Tetragonal Co9Zn2In from first principles

The starting structure is that of Pd9Tl2Pb (I4mm), with Pd replaced by Co, Tl replaced by Zn, and Pb replaced by In.

VASP relaxed the atoms and the lattice in PBE, with PBE PAW potentials (Co, Zn, In_d), a 520 eV cutoff, Gaussian smearing of 0.1 eV and 7×7×7 k-points along the computed cell's own vectors. The spins are collinear and spin–orbit coupling is left out, so no moment has an orbital part. An atom's moment is the part within a sphere round it, so the atoms' moments needn't add up to the cell's. In a test, such moments on V to Ni lay typically 0.2 to 0.4 μB from measured ordered moments. In a test, a search of spin orders like the one below ended with antiparallel spins for three in four known antiferromagnets, and with parallel ones for seven in eight ferromagnets.

Computing times, on virtual CPUs of a shared Intel Xeon server
Method | k-points | Work | Runs | Total CPU time
PBE (VASP) | 7×7×7 | 1 cell of 12 atoms, relaxed | 8 | 14 h
A total includes any relaxation, mostly from another method's geometry, and further runs for band edges, spin states, other properties or references, whose cells and meshes can differ.

The PBE formation energy is against the pure elements, each relaxed by the same method, and has no fitted corrections. In a test on known compounds, such values lay typically 0.05 eV per atom from measured enthalpies, and over 0.18 in one case of ten.

Property | Method and value
Net spin moment of the 12-atom cell | PBE gives 13.04 μB
Formation energy | PBE gives 0.128 eV/atom
Volume | PBE gives 12.08 Å³ per atom

In PBE the state given has parallel spins, and no gap or one of under 0.1 eV. Its spins started with sizes of 2.5 μB on Co. The crystal was first relaxed from a start with parallel spins, and two other patterns of signs were then tried at that geometry. The first state is the one given. The nearest other had antiparallel spins that cancel, and lay 11 meV per atom of Co above it. An order that wasn't tried may lie lower. The relaxation kept the symmetry of the atoms and their starting spins. Any distortions of under 0.02 Å were then averaged out.

As the formation energy is positive, the crystal is unstable against its elements in this method.

The crystal is tetragonal, I4mm (No. 107), with a = 3.675 Å, c = 21.464 Å. These and the sites are of the conventional cell, and the computed one has 12 atoms.

Element | Site | Position | Spin moment in PBE (μB)
Co | 4b | 0, 1/2, 0.0759 | 1.46
Co | 4b | 0, 1/2, 0.4165 | 1.52
Co | 2a | 0, 0, 0.4981 | 1.68
Co | 4b | 0, 1/2, 0.2566 | 1.39
Co | 2a | 0, 0, 0.6711 | 1.33
Co | 2a | 0, 0, 0.3341 | 1.69
Zn | 2a | 0, 0, 0.8366 | −0.06
Zn | 2a | 0, 0, 0.9963 | −0.05
In | 2a | 0, 0, 0.1656 | −0.08